Relaxed structures: Ti2C

Films of Ti2C with (001) faces were cut to different thicknesses. Each has the bulk's composition, and bare surfaces. The in-plane lattice was held at the bulk's, and all atoms relaxed.

The (001) surface of Ti2C (Fd-3m), 8.5 Å film, relaxed in PBEsol (GPAW):
24
Lattice="6.0459 0 0 0 6.0459 0 0 0 19.5117" pbc="T T F"
C 3.023 1.497 6.471
C 3.023 4.549 6.471
Ti 1.603 3.023 6.645
Ti 4.443 3.023 6.645
Ti 1.624 0 6.693
Ti 4.422 0 6.693
Ti 3.023 1.568 8.643
Ti 3.023 4.478 8.643
Ti 0 1.591 8.714
C 1.524 3.023 8.706
C 4.522 3.023 8.706
Ti 0 4.455 8.714
C 0 1.499 10.805
Ti 1.432 3.023 10.798
Ti 4.614 3.023 10.798
C 0 4.547 10.805
Ti 1.455 0 10.869
Ti 4.591 0 10.869
Ti 3.023 1.399 12.819
Ti 3.023 4.647 12.819
Ti 0 1.42 12.867
Ti 0 4.625 12.867
C 1.526 0 13.04
C 4.52 0 13.04
